Relaxed structures: TeO2

In TeO2, every Te atom was replaced by S, Se or W. Each began in the structure of TeO2, and the atoms and the lattice relaxed within its symmetry.

TeO2 (Fdd2), relaxed in PBEsol (VASP):
{"group": "Fdd2", "cell": {"a": 7.669, "b": 10.561, "c": 4.564}, "sites": [["O", "16b", 0.0898, 0.1908, 0.9673], ["Te", "8a", 0, 0, 0.0082]]}

SO2 (Fdd2), relaxed in PBEsol (VASP):
{"group": "Fdd2", "cell": {"a": 10.011, "b": 11.926, "c": 4.134}, "sites": [["O", "16b", 0.1017, 0.0575, 0.2479], ["S", "8a", 0, 0, 0.0614]]}

SeO2 (Fdd2), unstable to distortion according to a learned potential, relaxed in PBEsol (VASP):
{"group": "Fdd2", "cell": {"a": 7.82, "b": 9.926, "c": 4.3}, "sites": [["O", "16b", 0.1031, 0.3083, 0.5242], ["Se", "8a", 0, 0, 0.0088]]}

SeO2 (Fdd2), unstable to distortion according to a learned potential, relaxed in r2SCAN (VASP):
{"group": "Fdd2", "cell": {"a": 7.984, "b": 9.929, "c": 4.231}, "sites": [["O", "16b", 0.108, 0.3093, 0.5241], ["Se", "8a", 0, 0, 0.009]]}

WO2 (I41/amd), relaxed in PBEsol (VASP):
{"group": "I4_1/amd", "origin": 2, "cell": {"a": 3.964, "c": 8.177}, "sites": [["O", "8e", 0, 0.25, 0.1313], ["W", "4a", 0, 0.25, 0.875]]}
